Crystal record: BaCaAl8 (C2/m)

This crystal was built from BaSrAl8 (Cmmm; itself made from BaAl4 by substitution) by replacing Sr by Ca.

How was it computed?
VASP relaxed the cell in PBE, with PBE PAW potentials (Al, Ca_sv, Ba_sv), a 450 eV cutoff, Gaussian smearing of 0.1 eV.

Computing times, on virtual CPUs of a shared server
Method | k-points | One run
PBE (VASP) | 5×5×5 | 2.6 min on 1 CPU
One run is the wall time to compute the 10-atom cell from scratch, at fixed geometry with those k-points, plus any analysis of its bands, orbitals and charges, which differs between methods.

The density of states is a broadened average over interpolated bands, and can be 20% or more from the value at the Fermi level itself. In a related crystal, the density of states at E_F still moved on a denser k-mesh.

What does the calculation predict?
Property | PBE
Formation energy (eV/atom) | −0.207
Volume per atom (Å³) | 22.58
Density of states at E_F (states/eV per atom) | 0.29

It has no band gap in PBE, and the states at the Fermi level are mainly Al p and Al s.

What is known of its stability?
The machine-learned potential PET-OMAD-S relaxes the crystal into a higher symmetry, or very nearly so.

Where are the atoms?
The crystal is monoclinic (C2/m). Its primitive cell in POSCAR format:
BaCaAl8
1.0
3.1712 -5.6437 0.0232
3.1712 5.6437 0.0232
0.0463 0 6.3088
Al Ca Ba
8 1 1
Direct
0.501 0.9979 0.2521
0.9979 0.501 0.2521
0.6164 0.3836 0
0.3836 0.6164 0
0.0021 0.499 0.7479
0.499 0.0021 0.7479
0.1165 0.8835 0.5
0.8835 0.1165 0.5
0.5 0.5 0.5
0 0 0